Relaxed structures: SnSiSSe3

In a sheet of SnSiSSe3, a fraction x of the Se atoms was replaced by Te. Every composition used one cell of 12 atoms with 6 of these sites, and the atoms and the in-plane lattice relaxed.

A sheet of Sn2Si2S2TeSe5, relaxed in PBEsol:
12
Lattice="0 -7.1051 0 6.4086 3.5526 0 0 0 16.0458" pbc="T T F"
Te 1.929 0 6.269
Se 1.93 -3.553 6.525
Se 5.439 -1.779 6.561
Se 5.439 1.779 6.561
Si 6.34 -3.553 8.042
Si 6.386 0 8.032
Sn 3.25 -1.775 8.115
Sn 3.25 1.775 8.115
Se 0.907 -5.337 9.515
S 4.519 -3.553 9.471
Se 0.907 -1.768 9.515
S 4.565 0 9.463

A sheet of Sn2Si2S2Te3Se3, relaxed in PBEsol:
12
Lattice="0.1078 -7.3704 0 6.3706 3.5923 0 0 0 16.1137" pbc="T T F"
Te 1.987 -3.745 6.31
Te 5.498 -1.912 6.316
Se 1.961 -0.098 6.618
Se 5.486 1.752 6.638
Si 6.465 -3.764 8.068
Si 6.335 -0.042 8.13
Sn 3.211 1.784 8.08
Sn 3.272 -1.896 8.174
S 4.625 -3.771 9.442
Se 0.946 -5.503 9.498
S 4.494 -0.059 9.482
Te 0.961 -1.822 9.837

A sheet of Sn2Si2S2Te5Se, relaxed in PBEsol:
12
Lattice="0 -7.6076 0 6.4724 3.8038 0 0 0 16.1815" pbc="T T F"
Te 1.948 -3.804 6.383
Te 5.541 -1.901 6.393
Te 5.541 1.901 6.393
Se 1.993 0 6.674
Si 6.467 -3.804 8.089
Sn 3.262 -1.896 8.162
Si 6.365 0 8.182
Sn 3.262 1.896 8.162
S 4.621 -3.804 9.432
S 4.511 0 9.5
Te 0.898 -5.719 9.813
Te 0.898 -1.888 9.813

A sheet of SnSiSTe3, relaxed in PBEsol:
12
Lattice="0 -7.5282 0 6.6245 3.7641 0 0 0 16.2155" pbc="T T F"
Te 2.024 -3.764 6.445
Te 5.598 -1.882 6.426
Te 2.024 0 6.445
Te 5.598 1.882 6.426
Si 6.544 -3.764 8.128
Si 6.544 0 8.128
Sn 3.379 -1.882 8.259
Sn 3.379 1.882 8.259
S 4.73 -3.764 9.529
S 4.73 0 9.529
Te 0.91 -5.646 9.813
Te 0.91 -1.882 9.813
